Crystal record: Zn12Sb5As3O24 (P1)

Zn12Sb5As3O24 was built from Zn3As2O6 (P21/c) by replacing 62.5% of the As by Sb in an ordered pattern.

Method
Structure relaxed by PBEsol in our DFT code. Also run on that structure: the hybrid HSE06 (our DFT code).

Computing times, on virtual CPUs of a shared AMD EPYC server
Method | k-points | One run
PBEsol (our DFT code) | 3×4×2 | 2.2 min on 2 CPUs
TM (VASP) | 3×4×2 | not given
r2SCAN (our DFT code) | 3×4×2 | 70 s on 4 CPUs
DD-RSH-CAM (VASP) | 2×2×1 | not given
HSE06 (our DFT code) | 2×3×1 | 1.9 min on 4 CPUs
One run is the wall time to compute the 44-atom cell from scratch, at fixed geometry with those k-points, plus any analysis of its bands, orbitals and charges, which differs between methods. One run of DD-RSH-CAM (VASP) leaves out the run for its permittivity. Semilocal runs correct the energies, forces and stresses of HSE06 (our DFT code) for a coarse k-mesh, and a single run's time leaves them out.

Spin-orbit coupling is left out of the properties listed below, though the crystal holds Sb. The HSE06 k-mesh is coarse, which can put its gap about 0.05 eV off.

Structure
The crystal is triclinic (P1). Its primitive cell in extended XYZ format, in Å:
44
Lattice="8.3104 -0.0077 -0.1008 -0.0051 5.2448 -0.0345 -2.2618 -0.1031 16.0858" pbc="T T T"
O 2.949 2.621 0.58
O 4.181 0.017 7.306
O 3.037 2.594 15.394
O 1.913 5.092 8.66
O 6.083 2.836 2.214
O 1.173 0.397 5.64
O 0.032 2.152 13.663
O 4.895 4.745 10.358
O 7.146 0.05 3.355
O 0.073 2.683 4.598
O -1.084 5.096 12.638
O 5.979 2.456 11.408
O 4.847 0.095 1.569
O 2.237 2.791 6.209
O 1.068 5.008 14.275
O 3.84 2.343 9.761
O 4.15 4.35 4.669
O 3.047 1.724 3.166
O 1.89 0.801 11.264
O 2.993 3.425 12.772
O 1.786 4.272 2.689
O 5.371 1.665 5.21
O 4.213 0.869 13.3
O 0.674 3.485 10.753
Zn 0.5 4.6 4.129
Zn 6.694 1.949 3.798
Zn 5.532 0.543 11.89
Zn -0.63 3.183 12.175
Zn 4.72 1.973 1.086
Zn 2.382 4.65 6.801
Zn 1.228 3.16 14.888
Zn 3.709 0.483 9.157
Zn 3.555 5.064 2.973
Zn 3.624 2.46 4.862
Zn 2.461 0.069 12.954
Zn 2.426 2.683 11.078
Sb 1.625 2.424 2
Sb 5.531 5.066 5.875
Sb 4.38 2.724 13.975
Sb 0.531 0.069 10.047
Sb 6.646 4.588 1.528
As 0.635 2.021 6.183
As -0.523 0.55 14.249
As 5.437 3.121 9.814

Properties
Property | Method and value
Band gap (eV) | PBEsol gives 3.23, HSE06 gives 4.50
Formation energy (eV/atom) | PBEsol gives −1.383
Volume per atom (Å³) | PBEsol gives 15.91
Bulk modulus (GPa) | PBEsol gives 22

In PBEsol the gap is indirect; the valence edge is mainly O p; the conduction edge is mainly Sb p and O p. The hybrid DD-RSH-CAM in the program VASP disagrees on the band gap, giving 5.75 eV.

Stability
At 0 K, PBEsol finds a vibration that is very soft or unstable, though r2SCAN in our DFT code finds no imaginary vibration at the zone centre.